Relaxed structures: C6H6N2O2Te

Biaxial strain was applied to C6H6N2O2Te in the (001) plane. Positive strain is tensile. The atoms and the rest of the lattice relaxed, so that the only stress is the imposed one.

C6H6N2O2Te (P-1), -2% biaxial strain in the (001) plane, relaxed in r2SCAN+D3(BJ):
{"group": "P-1", "cell": {"a": 4.796, "b": 6.05, "c": 13.272, "alpha": 81.84, "beta": 87.44, "gamma": 84.75}, "sites": [["C", "2i", 0.2841, 0.1598, 0.8138], ["C", "2i", 0.301, 0.3535, 0.172], ["C", "2i", 0.4062, 0.5404, 0.6953], ["C", "2i", 0.4496, 0.295, 0.8529], ["C", "2i", 0.4621, 0.7223, 0.6137], ["C", "2i", 0.4791, 0.5035, 0.2091], ["H", "2i", 0.0585, 0.7563, 0.5665], ["H", "2i", 0.0761, 0.6618, 0], ["H", "2i", 0.2108, 0.0061, 0.8531], ["H", "2i", 0.2765, 0.1894, 0.2149], ["H", "2i", 0.2923, 0.9158, 0.4902], ["H", "2i", 0.4784, 0.7463, 0.07], ["N", "2i", 0.1729, 0.4166, 0.0887], ["N", "2i", 0.2602, 0.7853, 0.546], ["O", "2i", 0.0168, 0.2553, 0.0611], ["O", "2i", 0.3109, 0.1894, 0.3948], ["Te", "2i", 0.1688, 0.2875, 0.6695]]}

C6H6N2O2Te (P-1), -2% biaxial strain in the (001) plane, relaxed in rVV10:
{"group": "P-1", "cell": {"a": 4.814, "b": 6.043, "c": 13.312, "alpha": 82.15, "beta": 87.04, "gamma": 85.01}, "sites": [["C", "2i", 0.2819, 0.1535, 0.8134], ["C", "2i", 0.303, 0.3547, 0.1721], ["C", "2i", 0.4058, 0.5378, 0.6946], ["C", "2i", 0.4478, 0.2906, 0.8521], ["C", "2i", 0.4614, 0.7205, 0.6132], ["C", "2i", 0.4803, 0.5065, 0.2098], ["H", "2i", 0.0561, 0.7542, 0.5665], ["H", "2i", 0.0744, 0.6656, 0.0006], ["H", "2i", 0.2069, 0.9991, 0.8529], ["H", "2i", 0.2797, 0.1889, 0.2146], ["H", "2i", 0.2924, 0.9147, 0.4894], ["H", "2i", 0.4804, 0.7501, 0.0708], ["N", "2i", 0.1749, 0.4178, 0.0888], ["N", "2i", 0.2595, 0.7828, 0.5454], ["O", "2i", 0.0198, 0.2512, 0.0605], ["O", "2i", 0.3105, 0.1877, 0.3955], ["Te", "2i", 0.1646, 0.2813, 0.6682]]}

C6H6N2O2Te (P-1), -1% biaxial strain in the (001) plane, relaxed in r2SCAN+D3(BJ):
{"group": "P-1", "cell": {"a": 4.844, "b": 6.11, "c": 13.167, "alpha": 81.52, "beta": 86.84, "gamma": 84.74}, "sites": [["C", "2i", 0.2908, 0.1599, 0.8153], ["C", "2i", 0.301, 0.356, 0.172], ["C", "2i", 0.4082, 0.5396, 0.6958], ["C", "2i", 0.4547, 0.2935, 0.8541], ["C", "2i", 0.4609, 0.7229, 0.6139], ["C", "2i", 0.4767, 0.5053, 0.2085], ["H", "2i", 0.0592, 0.7572, 0.569], ["H", "2i", 0.0749, 0.6606, 0.9989], ["H", "2i", 0.2193, 0.0064, 0.8549], ["H", "2i", 0.2787, 0.1927, 0.2154], ["H", "2i", 0.2892, 0.9192, 0.4916], ["H", "2i", 0.4725, 0.7488, 0.0686], ["N", "2i", 0.1717, 0.4186, 0.0889], ["N", "2i", 0.2583, 0.7884, 0.5477], ["O", "2i", 0.0175, 0.2579, 0.0625], ["O", "2i", 0.314, 0.1896, 0.3961], ["Te", "2i", 0.1742, 0.2888, 0.6704]]}

C6H6N2O2Te (P-1), -1% biaxial strain in the (001) plane, relaxed in rVV10:
{"group": "P-1", "cell": {"a": 4.862, "b": 6.104, "c": 13.196, "alpha": 82.0, "beta": 86.29, "gamma": 85.01}, "sites": [["C", "2i", 0.2882, 0.1549, 0.8147], ["C", "2i", 0.3031, 0.3565, 0.1717], ["C", "2i", 0.4077, 0.5385, 0.6954], ["C", "2i", 0.4524, 0.2902, 0.8532], ["C", "2i", 0.46, 0.7227, 0.614], ["C", "2i", 0.4782, 0.5071, 0.2089], ["H", "2i", 0.0566, 0.7564, 0.5699], ["H", "2i", 0.0736, 0.6644, 0.9997], ["H", "2i", 0.2146, 0.0008, 0.8542], ["H", "2i", 0.2819, 0.1915, 0.2143], ["H", "2i", 0.2897, 0.9188, 0.4914], ["H", "2i", 0.4752, 0.7516, 0.0695], ["N", "2i", 0.1735, 0.4193, 0.0888], ["N", "2i", 0.2576, 0.7874, 0.5479], ["O", "2i", 0.0193, 0.2538, 0.0617], ["O", "2i", 0.3139, 0.1862, 0.3962], ["Te", "2i", 0.1703, 0.2841, 0.6691]]}

C6H6N2O2Te (P-1), +1% biaxial strain in the (001) plane, relaxed in r2SCAN+D3(BJ):
{"group": "P-1", "cell": {"a": 4.942, "b": 6.232, "c": 12.961, "alpha": 80.66, "beta": 85.67, "gamma": 84.73}, "sites": [["C", "2i", 0.3002, 0.3624, 0.1726], ["C", "2i", 0.3045, 0.1584, 0.819], ["C", "2i", 0.4133, 0.5361, 0.6964], ["C", "2i", 0.4604, 0.7218, 0.6137], ["C", "2i", 0.4655, 0.2892, 0.8568], ["C", "2i", 0.471, 0.5104, 0.2075], ["H", "2i", 0.0619, 0.7576, 0.5741], ["H", "2i", 0.0722, 0.6584, 0.9963], ["H", "2i", 0.2365, 0.0055, 0.8595], ["H", "2i", 0.2822, 0.2007, 0.2174], ["H", "2i", 0.2847, 0.925, 0.4944], ["H", "2i", 0.4601, 0.7547, 0.0655], ["N", "2i", 0.1692, 0.4232, 0.0898], ["N", "2i", 0.256, 0.7934, 0.5512], ["O", "2i", 0.019, 0.2631, 0.0661], ["O", "2i", 0.3172, 0.194, 0.3999], ["Te", "2i", 0.1852, 0.2891, 0.6729]]}

C6H6N2O2Te (P-1), +1% biaxial strain in the (001) plane, relaxed in rVV10:
{"group": "P-1", "cell": {"a": 4.961, "b": 6.226, "c": 12.955, "alpha": 81.27, "beta": 85.16, "gamma": 85.0}, "sites": [["C", "2i", 0.3012, 0.1538, 0.8182], ["C", "2i", 0.3021, 0.3628, 0.1726], ["C", "2i", 0.4124, 0.5346, 0.6956], ["C", "2i", 0.4593, 0.7208, 0.6132], ["C", "2i", 0.4628, 0.2863, 0.8558], ["C", "2i", 0.4727, 0.5122, 0.2082], ["H", "2i", 0.0588, 0.7567, 0.5743], ["H", "2i", 0.0717, 0.6619, 0.9972], ["H", "2i", 0.2309, 0.0006, 0.8587], ["H", "2i", 0.2847, 0.9247, 0.4939], ["H", "2i", 0.2848, 0.1997, 0.2166], ["H", "2i", 0.4632, 0.7567, 0.0664], ["N", "2i", 0.1705, 0.4237, 0.0898], ["N", "2i", 0.2548, 0.7922, 0.5509], ["O", "2i", 0.0196, 0.2593, 0.0654], ["O", "2i", 0.3168, 0.192, 0.4007], ["Te", "2i", 0.1806, 0.2841, 0.6709]]}

C6H6N2O2Te (P-1), +2% biaxial strain in the (001) plane, relaxed in r2SCAN+D3(BJ):
{"group": "P-1", "cell": {"a": 4.991, "b": 6.293, "c": 12.874, "alpha": 80.1, "beta": 85.15, "gamma": 84.73}, "sites": [["C", "2i", 0.2995, 0.3655, 0.1729], ["C", "2i", 0.3115, 0.1573, 0.8212], ["C", "2i", 0.4161, 0.5343, 0.6969], ["C", "2i", 0.4605, 0.7212, 0.6137], ["C", "2i", 0.4679, 0.5131, 0.2069], ["C", "2i", 0.4712, 0.2867, 0.8583], ["H", "2i", 0.0637, 0.7578, 0.5766], ["H", "2i", 0.0708, 0.6573, 0.9949], ["H", "2i", 0.2456, 0.0045, 0.8622], ["H", "2i", 0.2827, 0.9278, 0.496], ["H", "2i", 0.2834, 0.2047, 0.2186], ["H", "2i", 0.4535, 0.758, 0.0639], ["N", "2i", 0.1679, 0.4254, 0.0902], ["N", "2i", 0.2553, 0.7956, 0.553], ["O", "2i", 0.0198, 0.2657, 0.068], ["O", "2i", 0.3185, 0.196, 0.4018], ["Te", "2i", 0.1905, 0.2891, 0.6745]]}

C6H6N2O2Te (P-1), +2% biaxial strain in the (001) plane, relaxed in rVV10:
{"group": "P-1", "cell": {"a": 5.01, "b": 6.286, "c": 12.853, "alpha": 80.84, "beta": 84.56, "gamma": 85.0}, "sites": [["C", "2i", 0.3012, 0.3663, 0.1728], ["C", "2i", 0.3088, 0.1526, 0.8194], ["C", "2i", 0.4145, 0.5336, 0.6961], ["C", "2i", 0.4592, 0.7209, 0.6134], ["C", "2i", 0.4691, 0.2834, 0.8566], ["C", "2i", 0.4695, 0.5149, 0.2078], ["H", "2i", 0.0602, 0.758, 0.5773], ["H", "2i", 0.0711, 0.6605, 0.9956], ["H", "2i", 0.2408, 0.9991, 0.8599], ["H", "2i", 0.2829, 0.9283, 0.4957], ["H", "2i", 0.286, 0.2041, 0.2175], ["H", "2i", 0.4553, 0.7614, 0.0656], ["N", "2i", 0.1688, 0.4263, 0.0903], ["N", "2i", 0.2539, 0.7959, 0.5532], ["O", "2i", 0.0198, 0.2622, 0.0674], ["O", "2i", 0.3176, 0.1943, 0.4028], ["Te", "2i", 0.1853, 0.2855, 0.672]]}

C6H6N2O2Te (P-1), +2% biaxial strain in the (001) plane, other dimensions held, relaxed in r2SCAN+D3(BJ):
{"group": "P-1", "cell": {"a": 4.991, "b": 6.298, "c": 13.07, "alpha": 80.93, "beta": 86.3, "gamma": 84.76}, "sites": [["C", "2i", 0.2964, 0.3614, 0.1729], ["C", "2i", 0.307, 0.168, 0.8154], ["C", "2i", 0.4167, 0.5423, 0.6959], ["C", "2i", 0.4622, 0.7269, 0.6146], ["C", "2i", 0.4678, 0.5059, 0.2087], ["C", "2i", 0.4679, 0.2958, 0.854], ["H", "2i", 0.065, 0.7647, 0.5763], ["H", "2i", 0.0741, 0.6566, 0.9958], ["H", "2i", 0.2395, 0.0167, 0.8549], ["H", "2i", 0.2764, 0.202, 0.2171], ["H", "2i", 0.2839, 0.9293, 0.4972], ["H", "2i", 0.4578, 0.7489, 0.0689], ["N", "2i", 0.1668, 0.4225, 0.0904], ["N", "2i", 0.2564, 0.8007, 0.5539], ["O", "2i", 0.0154, 0.2656, 0.0663], ["O", "2i", 0.3168, 0.1921, 0.3995], ["Te", "2i", 0.1882, 0.2999, 0.6706]]}

C6H6N2O2Te (P-1), +2% biaxial strain in the (001) plane, other dimensions held, relaxed in rVV10:
{"group": "P-1", "cell": {"a": 5.01, "b": 6.292, "c": 13.072, "alpha": 81.47, "beta": 85.8, "gamma": 85.02}, "sites": [["C", "2i", 0.2968, 0.363, 0.1734], ["C", "2i", 0.3051, 0.1621, 0.8148], ["C", "2i", 0.4173, 0.5394, 0.6948], ["C", "2i", 0.4623, 0.7246, 0.6138], ["C", "2i", 0.4664, 0.2919, 0.853], ["C", "2i", 0.4682, 0.5088, 0.2096], ["H", "2i", 0.0628, 0.7626, 0.5767], ["H", "2i", 0.0745, 0.6598, 0.9962], ["H", "2i", 0.2357, 0.0104, 0.8542], ["H", "2i", 0.2768, 0.2024, 0.2172], ["H", "2i", 0.2841, 0.9284, 0.4967], ["H", "2i", 0.4597, 0.7517, 0.0698], ["N", "2i", 0.1674, 0.4235, 0.0907], ["N", "2i", 0.256, 0.7986, 0.5536], ["O", "2i", 0.0148, 0.2623, 0.0662], ["O", "2i", 0.3149, 0.1918, 0.401], ["Te", "2i", 0.1853, 0.2934, 0.6687]]}
